Relaxed structures: GaAl2B2As5

One point defect at a time was put into GaAl2B2As5: Al vacancy (site 2 of 2); As-on-Al antisite (site 2 of 2); As vacancy (next to 2 B and 2 Ga). The perfect cell has 50 atoms. Its lattice was held, and the atoms relaxed.

GaAl2B2As5 (Imm2), relaxed in PBEsol:
{"group": "Imm2", "cell": {"a": 3.71, "b": 3.718, "c": 27.218}, "sites": [["Al", "2a", 0, 0, 0.0005], ["Al", "2a", 0, 0, 0.3891], ["As", "2b", 0, 0.5, 0.0561], ["As", "2b", 0, 0.5, 0.2496], ["As", "2b", 0, 0.5, 0.4446], ["As", "2b", 0, 0.5, 0.6671], ["As", "2b", 0, 0.5, 0.8323], ["B", "2a", 0, 0, 0.2082], ["B", "2a", 0, 0, 0.791], ["Ga", "2a", 0, 0, 0.6113]]}

A neutral Al vacancy (site 2 of 2) in GaAl2B2As5 (Imm2), 50-atom cell, spin-polarized, relaxed in PBEsol:
49
Lattice="-7.4197 0 -3.718 -3.7099 0 7.436 -5.5648 13.6091 1.859" pbc="T T T"
As -7.402 1.51 -1.862
Ga -9.275 2.988 -1.859
B -9.275 7.974 -1.859
As -9.273 4.544 -0.012
As -5.565 4.546 0
B -11.115 5.685 -0.003
B -7.418 5.661 -0.02
As -9.377 9.093 0.013
Al -11.355 10.626 -0.037
Al -7.46 10.643 0.191
As -7.424 6.786 1.818
Al -5.679 13.58 1.845
As -7.435 1.517 1.854
As -3.728 1.51 1.862
Ga -9.277 3.031 1.878
Ga -5.572 3.011 1.857
As -11.13 6.816 1.859
As -3.71 6.827 1.869
B -9.258 7.944 1.866
B -5.598 7.941 1.866
As -11.13 12.124 1.859
Al -13.079 13.571 1.857
Al -9.18 13.571 1.861
As -7.426 11.967 2.257
As -9.275 4.571 3.729
As -5.564 4.571 3.707
B -11.144 5.685 3.721
B -7.42 5.682 3.718
As -8.97 9.047 3.722
As -5.869 9.047 3.714
As -12.882 9.093 3.705
Al -10.904 10.626 3.755
As -7.414 11.967 5.179
As -14.883 12.106 5.467
As -7.405 1.517 5.582
As -3.71 1.534 5.577
Ga -9.267 3.011 5.579
Ga -5.563 3.031 5.558
As -11.129 6.827 5.567
As -7.415 6.786 5.618
B -9.242 7.941 5.57
B -5.581 7.944 5.57
Al -12.985 13.597 5.577
Al -9.161 13.58 5.591
As -11.086 12.106 5.687
Al -7.379 10.643 7.245
As -5.566 4.544 7.448
As -9.275 9.074 7.436
B -7.422 5.661 7.456

A neutral As-on-Al antisite (site 2 of 2) in GaAl2B2As5 (Imm2), 50-atom cell, relaxed in PBEsol:
50
Lattice="-7.4197 0 -3.718 -3.7099 0 7.436 -5.5648 13.6091 1.859" pbc="T T T"
As -7.406 1.547 -1.861
Ga -9.275 3.032 -1.859
B -9.275 7.912 -1.859
Al -7.387 0.053 0.004
Al -3.743 0.053 -0.004
As -9.272 4.55 -0.005
As -5.565 4.554 0
B -11.13 5.663 -0.005
B -7.422 5.661 0
As -9.284 9.029 0.005
Al -11.135 10.589 -0.002
Al -7.422 10.568 0.017
B -9.275 7.89 1.847
B -5.565 7.889 1.847
As -7.419 12.209 1.769
As -7.412 1.538 1.877
As -3.724 1.547 1.861
Ga -9.266 3.042 1.853
Ga -5.572 3.053 1.866
As -11.13 6.776 1.859
As -7.421 6.78 1.853
As -3.706 6.783 1.857
As -11.13 12.096 1.859
Al -11.093 0.05 3.71
Al -3.746 0.05 3.726
As -9.273 4.558 3.713
As -5.566 4.558 3.723
B -11.129 5.663 3.723
B -7.42 5.669 3.718
As -12.975 9.029 3.713
As -9.337 8.954 3.718
As -5.503 8.954 3.718
Al -11.124 10.589 3.72
As -7.42 10.603 3.718
As -7.428 1.538 5.559
As -3.71 1.561 5.577
Ga -5.573 3.042 5.583
Ga -9.267 3.053 5.57
As -11.133 6.783 5.579
As -7.419 6.78 5.583
B -9.274 7.889 5.589
B -5.565 7.89 5.589
As -14.845 12.084 5.563
As -11.124 12.084 5.591
Al -12.985 13.606 5.577
As -7.42 12.209 5.667
As -5.568 4.55 7.44
B -7.418 5.661 7.436
As -9.275 9.023 7.436
Al -7.418 10.568 7.419

A neutral As vacancy (next to 2 B and 2 Ga) in GaAl2B2As5 (Imm2), 50-atom cell, spin-polarized, relaxed in PBEsol:
49
Lattice="-7.4197 0 -3.718 -3.7099 0 7.436 -5.5648 13.6091 1.859" pbc="T T T"
Ga -9.279 2.989 -1.999
As -7.42 1.49 -1.859
B -9.248 7.905 -1.84
Ga -5.561 2.989 -1.719
As -9.132 4.49 -0.05
Al -3.71 0.11 0
B -7.334 5.627 0.022
B -10.746 5.745 -0.013
As -9.269 9.04 -0.001
Al -11.137 10.601 0.003
Al -7.411 10.602 0.009
Al -7.408 0.038 0.056
As -5.531 4.504 0.213
As -11.12 6.732 1.825
As -7.321 1.595 1.907
As -3.8 1.608 1.886
Ga -9.275 2.962 1.859
As -7.43 6.732 1.893
As -3.683 6.73 1.876
B -9.275 7.923 1.859
B -5.559 7.863 1.903
As -11.105 12.133 1.851
As -7.444 12.133 1.867
Ga -5.559 3.271 2.417
Al -7.453 0.026 3.731
Al -3.676 0.026 3.705
B -11.215 5.627 3.696
B -7.803 5.745 3.731
As -12.968 8.984 3.689
As -9.28 9.04 3.719
As -5.565 9.021 3.718
Al -11.138 10.602 3.709
Al -7.412 10.601 3.715
As -9.417 4.49 3.768
Ga -5.571 3.271 5.019
As -7.329 1.608 5.55
As -3.808 1.595 5.529
B -5.57 7.863 5.533
As -11.13 6.748 5.577
As -7.446 6.73 5.56
B -9.301 7.905 5.558
As -14.861 12.085 5.55
As -11.13 12.111 5.577
As -7.399 12.085 5.604
As -5.599 4.504 7.223
Al -3.721 0.038 7.38
B -7.42 5.616 7.436
Al -7.42 10.533 7.436
As -9.291 8.984 7.465
